Relaxed structures: B2NP

In B2NP, one N atom in 16 was replaced by C, O or Si. All runs used one cell of 64 atoms, in which the atoms and the lattice relaxed.

B2NP (P-4m2), relaxed in OFR2 (VASP):
{"group": "P-4m2", "cell": {"a": 2.912, "c": 8.191}, "sites": [["B", "1a", 0, 0, 0], ["B", "1d", 0, 0, 0.5], ["B", "2f", 0.5, 0.5, 0.2085], ["N", "2g", 0, 0.5, 0.8976], ["P", "2g", 0, 0.5, 0.3559]]}

C substituting for N in B2NP (P-4m2), 1 in 16, relaxed in r2SCAN (our DFT code):
{"group": "Fmm2", "cell": {"a": 11.549, "b": 11.622, "c": 16.441}, "sites": [["B", "8c", 0, 0.1248, 0.2713], ["B", "8c", 0, 0.125, 0.4779], ["B", "8c", 0, 0.1257, 0.9783], ["B", "8c", 0, 0.1257, 0.7715], ["B", "8d", 0.1226, 0, 0.8761], ["B", "8d", 0.1248, 0, 0.6248], ["B", "8d", 0.125, 0, 0.1246], ["B", "8d", 0.1255, 0, 0.3752], ["B", "16e", 0.1248, 0.25, 0.3745], ["B", "16e", 0.1254, 0.2499, 0.6251], ["B", "16e", 0.2496, 0.1255, 0.7712], ["B", "16e", 0.2499, 0.1247, 0.9783], ["C", "4a", 0, 0, 0.9274], ["N", "4a", 0, 0, 0.4264], ["N", "8b", 0.25, 0.25, 0.4263], ["N", "8c", 0, 0.248, 0.426], ["N", "8d", 0.2483, 0, 0.4264], ["N", "16e", 0.125, 0.1245, 0.3237], ["N", "16e", 0.126, 0.1273, 0.8229], ["P", "4a", 0, 0, 0.1971], ["P", "4a", 0, 0, 0.6978], ["P", "8b", 0.25, 0.25, 0.1972], ["P", "8c", 0, 0.2499, 0.197], ["P", "8d", 0.2498, 0, 0.6972], ["P", "16e", 0.1244, 0.1257, 0.0537], ["P", "16e", 0.125, 0.1252, 0.5535]]}

C substituting for N in B2NP (P-4m2), 1 in 16, relaxed in PBEsol (our DFT code):
{"group": "Fmm2", "cell": {"a": 11.496, "b": 11.569, "c": 16.42}, "sites": [["B", "8c", 0, 0.1249, 0.4771], ["B", "8c", 0, 0.1249, 0.2721], ["B", "8c", 0, 0.1255, 0.7725], ["B", "8c", 0, 0.1265, 0.9775], ["B", "8d", 0.123, 0, 0.876], ["B", "8d", 0.1248, 0, 0.6248], ["B", "8d", 0.1249, 0, 0.1244], ["B", "8d", 0.1254, 0, 0.3751], ["B", "16e", 0.1249, 0.25, 0.3746], ["B", "16e", 0.1254, 0.2499, 0.6252], ["B", "16e", 0.2498, 0.1247, 0.9775], ["B", "16e", 0.2499, 0.1254, 0.772], ["C", "4a", 0, 0, 0.9273], ["N", "4a", 0, 0, 0.4262], ["N", "8b", 0.25, 0.25, 0.4261], ["N", "8c", 0, 0.248, 0.4258], ["N", "8d", 0.2483, 0, 0.4262], ["N", "16e", 0.125, 0.1245, 0.3238], ["N", "16e", 0.1261, 0.127, 0.8232], ["P", "4a", 0, 0, 0.1973], ["P", "4a", 0, 0, 0.698], ["P", "8b", 0.25, 0.25, 0.1975], ["P", "8c", 0, 0.25, 0.1974], ["P", "8d", 0.25, 0, 0.6974], ["P", "16e", 0.1244, 0.1258, 0.0533], ["P", "16e", 0.125, 0.1252, 0.5533]]}

C substituting for N in B2NP (P-4m2), 1 in 16, relaxed in OFR2 (VASP):
{"group": "Fmm2", "cell": {"a": 11.582, "b": 11.654, "c": 16.483}, "sites": [["B", "8c", 0, 0.1249, 0.2711], ["B", "8c", 0, 0.125, 0.4781], ["B", "8c", 0, 0.1256, 0.7713], ["B", "8c", 0, 0.1256, 0.9785], ["B", "8d", 0.1227, 0, 0.8761], ["B", "8d", 0.1248, 0, 0.6248], ["B", "8d", 0.125, 0, 0.1245], ["B", "8d", 0.1254, 0, 0.3752], ["B", "16e", 0.1249, 0.25, 0.3746], ["B", "16e", 0.1254, 0.2499, 0.6251], ["B", "16e", 0.2497, 0.1254, 0.771], ["B", "16e", 0.2498, 0.1247, 0.9786], ["C", "4a", 0, 0, 0.9274], ["N", "4a", 0, 0, 0.4265], ["N", "8b", 0.25, 0.25, 0.4263], ["N", "8c", 0, 0.2481, 0.4261], ["N", "8d", 0.2484, 0, 0.4265], ["N", "16e", 0.125, 0.1245, 0.3236], ["N", "16e", 0.1261, 0.1271, 0.8229], ["P", "4a", 0, 0, 0.1971], ["P", "4a", 0, 0, 0.6978], ["P", "8b", 0.25, 0.25, 0.1972], ["P", "8c", 0, 0.2499, 0.1971], ["P", "8d", 0.2499, 0, 0.6972], ["P", "16e", 0.1244, 0.1257, 0.0536], ["P", "16e", 0.125, 0.1252, 0.5535]]}

Si substituting for N in B2NP (P-4m2), 1 in 16, relaxed in r2SCAN (our DFT code):
{"group": "Fmm2", "cell": {"a": 11.682, "b": 11.707, "c": 16.514}, "sites": [["B", "8c", 0, 0.1225, 0.3747], ["B", "8c", 0, 0.1235, 0.6267], ["B", "8c", 0, 0.1254, 0.1246], ["B", "8c", 0, 0.1418, 0.8773], ["B", "8d", 0.1217, 0, 0.2719], ["B", "8d", 0.1252, 0, 0.479], ["B", "8d", 0.1254, 0, 0.9788], ["B", "8d", 0.1507, 0, 0.7631], ["B", "16e", 0.126, 0.2495, 0.2709], ["B", "16e", 0.1261, 0.2474, 0.48], ["B", "16e", 0.2478, 0.1269, 0.123], ["B", "16e", 0.2484, 0.1264, 0.3761], ["N", "4a", 0, 0, 0.3238], ["N", "8b", 0.25, 0.25, 0.324], ["N", "8c", 0, 0.2418, 0.3248], ["N", "8d", 0.2418, 0, 0.3236], ["N", "16e", 0.1244, 0.124, 0.427], ["N", "16e", 0.1295, 0.1301, 0.9289], ["P", "4a", 0, 0, 0.0529], ["P", "4a", 0, 0, 0.5541], ["P", "8b", 0.25, 0.25, 0.0529], ["P", "8c", 0, 0.2486, 0.5543], ["P", "8d", 0.2497, 0, 0.0536], ["P", "16e", 0.1248, 0.1249, 0.1968], ["P", "16e", 0.1294, 0.1255, 0.6959], ["Si", "4a", 0, 0, 0.8163]]}

Si substituting for N in B2NP (P-4m2), 1 in 16, relaxed in PBEsol (our DFT code):
{"group": "Fmm2", "cell": {"a": 11.618, "b": 11.656, "c": 16.491}, "sites": [["B", "8c", 0, 0.1223, 0.3748], ["B", "8c", 0, 0.1234, 0.627], ["B", "8c", 0, 0.1254, 0.1247], ["B", "8c", 0, 0.1418, 0.8778], ["B", "8d", 0.1213, 0, 0.2727], ["B", "8d", 0.1249, 0, 0.9775], ["B", "8d", 0.1251, 0, 0.4782], ["B", "8d", 0.1524, 0, 0.7633], ["B", "16e", 0.1256, 0.2495, 0.2719], ["B", "16e", 0.1259, 0.2471, 0.4791], ["B", "16e", 0.2476, 0.127, 0.1228], ["B", "16e", 0.2484, 0.1262, 0.3761], ["N", "4a", 0, 0, 0.324], ["N", "8b", 0.25, 0.25, 0.3243], ["N", "8c", 0, 0.2416, 0.3249], ["N", "8d", 0.2413, 0, 0.3241], ["N", "16e", 0.1242, 0.124, 0.4269], ["N", "16e", 0.1288, 0.13, 0.9286], ["P", "4a", 0, 0, 0.0528], ["P", "4a", 0, 0, 0.554], ["P", "8b", 0.25, 0.25, 0.0524], ["P", "8c", 0, 0.2484, 0.5543], ["P", "8d", 0.2494, 0, 0.0533], ["P", "16e", 0.1249, 0.1249, 0.1971], ["P", "16e", 0.1296, 0.1258, 0.6962], ["Si", "4a", 0, 0, 0.8156]]}

Si substituting for N in B2NP (P-4m2), 1 in 16, relaxed in OFR2 (VASP):
{"group": "Fmm2", "cell": {"a": 11.725, "b": 11.74, "c": 16.544}, "sites": [["B", "8c", 0, 0.1223, 0.3747], ["B", "8c", 0, 0.1235, 0.6268], ["B", "8c", 0, 0.1254, 0.1247], ["B", "8c", 0, 0.1418, 0.8773], ["B", "8d", 0.1216, 0, 0.2716], ["B", "8d", 0.1252, 0, 0.4794], ["B", "8d", 0.1252, 0, 0.9791], ["B", "8d", 0.1504, 0, 0.7631], ["B", "16e", 0.1259, 0.2495, 0.2707], ["B", "16e", 0.126, 0.2472, 0.4803], ["B", "16e", 0.2477, 0.1268, 0.1231], ["B", "16e", 0.2484, 0.1264, 0.3761], ["N", "4a", 0, 0, 0.3238], ["N", "8b", 0.25, 0.25, 0.3239], ["N", "8c", 0, 0.2418, 0.3247], ["N", "8d", 0.2417, 0, 0.3235], ["N", "16e", 0.1243, 0.124, 0.4271], ["N", "16e", 0.1291, 0.13, 0.9289], ["P", "4a", 0, 0, 0.0528], ["P", "4a", 0, 0, 0.5539], ["P", "8b", 0.25, 0.25, 0.0527], ["P", "8c", 0, 0.2485, 0.5542], ["P", "8d", 0.2497, 0, 0.0534], ["P", "16e", 0.1248, 0.1248, 0.1968], ["P", "16e", 0.1294, 0.1258, 0.6958], ["Si", "4a", 0, 0, 0.8164]]}
